ZrNbRuN3 (P6322)

This crystal was derived from ZrNbMoN3 (P6322; itself made from MoN by substitution) by replacing Mo by Ru.

How was it computed?
Structure relaxed by r2SCAN in our DFT code. Relaxed separately: the hybrid HSE06 (our DFT code), PBEsol (our DFT code) and the machine-learned potential MACE-MPA-0.

Computing times, on virtual CPUs of a shared AMD EPYC server
Method | k-points | One run
r2SCAN (our DFT code) | 7×7×6 | 45 s on 1 CPU
PBEsol (our DFT code) | 7×7×6 | 26 s on 1 CPU
MS-B86bl (VASP) | 7×7×6 | not given
rSCAN (VASP) | 7×7×6 | not given
HSE06 (our DFT code) | 7×7×6 | 65 s on 6 CPUs
HISS (our DFT code) | 7×7×6 | 70 s on 6 CPUs
MACE-MPA-0 | n/a | under 1 s on 1 CPU
PBEsol+DMFT (w2dynamics) | 10×10×8 | not given
One run is the wall time to compute the 12-atom cell from scratch, at fixed geometry with those k-points, plus any analysis of its bands, orbitals and charges, which differs between methods. DMFT's k-points and times are for primitive cells, which can have fewer atoms, and one run covers its bands and all the iterations of its loop.

HSE06 tends to make a metal's bands too wide and its moments too large, so a GGA is often nearer to measurement. The density of states is a broadened average over interpolated bands, and can be 20% or more from the value at the Fermi level itself.

Where are the atoms?
Hexagonal, P6322 (No. 182), with a = 5.175 Å, c = 5.699 Å
N 6g (0, 0.3419, 0)
Zr 2d (2/3, 1/3, 1/4)
Nb 2c (1/3, 2/3, 1/4)
Ru 2b (0, 0, 1/4)

What is known of its stability?
At 0 K, r2SCAN finds an imaginary vibration in a supercell of 96 atoms, which may only come from too few k-points, though PBEsol finds no imaginary vibration in a supercell of 96 atoms.

What does the calculation predict?
Property | r2SCAN | HSE06 | PBEsol | MACE-MPA-0
Formation energy (eV/atom) | −0.782 | −0.695 | −0.799 | −0.704
Volume per atom (Å³) | 11.02 | 10.81 | 10.74 | 10.95
Bulk modulus (GPa) | n/a | n/a | 287 | 288
Density of states within 0.4 eV of E_F (states/eV per atom) | 0.53 | 0.42 | 0.54 | n/a
Shear modulus (GPa) | n/a | n/a | 123 | 109
Debye temperature from elasticity (K) | n/a | n/a | 577 | 546

It has no band gap in r2SCAN, and the states at the Fermi level are mainly Ru d and Nb d. It has none in HSE06 or HISS either. LDA in the program VASP disagrees on the formation energy, giving −1.000 eV/atom. Dynamical mean-field theory (PBEsol+DMFT in w2dynamics; U = 3.1 eV and J = 0.48 eV on Nb d; U = 4.8 eV and J = 0.62 eV on Ru d; a static U of 6 eV on N p) describes the paramagnet at 600 K. Such results depend on U and J, and some true Mott insulators stay metals. The paramagnet is a Fermi liquid. It has a mass enhancement of 1.2 and no large unscreened d moment.